Y3Pt2 (P-3m1)

Y3Pt2 was built from Y3Rh2 (P-3m1) by replacing Rh by Pt.

How was it computed?
r2SCAN: meta-GGA DFT (our DFT code), gave the structure
HSE06: hybrid DFT (our DFT code), relaxed for itself

Computing times, on virtual CPUs of a shared AMD EPYC server
Method | k-points | One run
r2SCAN (our DFT code) | 9×9×6 | 33 s on 1 CPU
r2SCAN-L (VASP) | 9×9×6 | not given
r2SCAN+D3(BJ)-ATM (our DFT code) | 9×9×6 | 68 s on 1 CPU
HSE06 (our DFT code) | 7×7×5 | 56 s on 4 CPUs
HSE12s+SOC (our DFT code) | 7×7×5 | 55 s on 16 CPUs
One run is the wall time to compute the 5-atom cell from scratch, at fixed geometry with those k-points, plus any analysis of its bands, orbitals and charges, which differs between methods.

The plasma energy is the unscreened one, from the bands' slopes on the Fermi surface, which was sampled on a fine grid of its own, and not on the k-mesh. It is not the plasmon's energy, which is shifted by transitions between bands. Among metals that have been measured, Drude fits to optical data mostly come within 10% of such values for simple and noble metals. They are up to about 40% lower for transition metals and their compounds, and lower still for strongly correlated ones. The mean over directions is a root mean square. Spin-orbit coupling can matter with Pt: in tests on metals with 5d elements, it lowered the plasma energy by 5% typically and 17% at most. The product ρλ of resistivity and mean free path follows from the Fermi surface alone, which was sampled on a fine grid of its own, and not on the k-mesh. It assumes one mean free path λ for all electrons, and gives neither ρ nor λ by itself. The smaller it is, the less resistivity a thin film's or wire's surfaces add. As a guide to real films it is rough: among metals that have been measured, fits to resistivity against thickness match it for some, and are larger for most, at times tenfold. The mean over directions is a harmonic one. Spin-orbit coupling can matter with Pt: in tests on W and Pt, it raised ρλ by 10 to 25%. HSE06 tends to make a metal's bands too wide and its moments too large, so a GGA is often nearer to measurement.

Where are the atoms?
{"space_group": "P-3m1 (No. 164)", "abc_angstrom": [4.865, 4.865, 6.007], "angles": [90, 90, 120], "sites": [["Y", "1a", 0, 0, 0], ["Y", "2d", 0.3333, 0.6667, 0.3355], ["Pt", "2d", 0.6667, 0.3333, 0.1751]]}

What is known of its stability?
At 0 K, PBEsol in our DFT code finds no imaginary vibration in a supercell of 90 atoms.

What does the calculation predict?
Formation energy (eV/atom): r2SCAN gives −1.135, HSE06 gives −1.164
Volume per atom (Å³): r2SCAN gives 24.63, HSE06 gives 24.63
Drude plasma energy (mean over directions), in eV: r2SCAN gives 3.89
Resistivity times mean free path, ρλ (mean over directions), in 10⁻¹⁶ Ω m²: r2SCAN gives 18.7

It has no band gap in r2SCAN, and the states at the Fermi level are mainly Y d. It has none in HSE06 or HSE12s+SOC either.